Bi3FeAl2O9 (P4/mmm)

This crystal was modelled from La3FeAl2O9 (P4/mmm; itself made from LaAlO3 by substitution) by replacing La by Bi.

How was it computed?
Structure relaxed by PBE in the program VASP. Also run on that structure: SCAN (VASP). Relaxed separately: the machine-learned potential PET-OMat-S.

Computing times, on virtual CPUs of a shared server
Method | k-points | One run
PBE (VASP) | 9×9×3 | 80 s on 16 CPUs
SCAN (VASP) | 9×9×3 | 19 min on 8 CPUs
PET-OMat-S | n/a | under 1 s on 1 CPU
One run is the wall time to compute the 15-atom cell from scratch, at fixed geometry with those k-points, plus any analysis of its bands, orbitals and charges, which differs between methods.

A machine-learned potential finds that this structure, once disturbed, distorts and gains at least 118 meV per atom. The density of states is a broadened average over interpolated bands, and can be 20% or more from the value at the Fermi level itself. PBE often misses the gap of magnetic compounds like this one. The spins were started parallel, and another order may lie lower.

Where are the atoms?
Tetragonal, P4/mmm (No. 123), with a = 3.800 Å, c = 11.501 Å
O 4i (0, 1/2, 0.3348), 2g (0, 0, 0.1699), 2f (0, 1/2, 0), 1b (0, 0, 1/2)
Al 2g (0, 0, 0.3357)
Fe 1a (0, 0, 0)
Bi 2h (1/2, 1/2, 0.1689), 1d (1/2, 1/2, 1/2)

What does the calculation predict?
Formation energy (eV/atom): PBE gives −1.683
Spin moment per atom (μB): PBE gives 0.16, SCAN gives 0.31
Volume per atom (Å³): PBE gives 11.07, PET-OMat-S gives 11.01
Density of states within 0.4 eV of E_F (states/eV per atom): PBE gives 0.23, SCAN gives 0.10

It has no band gap in PBE, and the states at the Fermi level are mainly Fe d. Local-orbital LDA in the program CP2K has no result, as it didn't converge within the allowed steps.

What is known of its stability?
At 0 K, PET-OMat-S finds it unstable, with imaginary vibration at the zone centre (down to 180i cm⁻¹).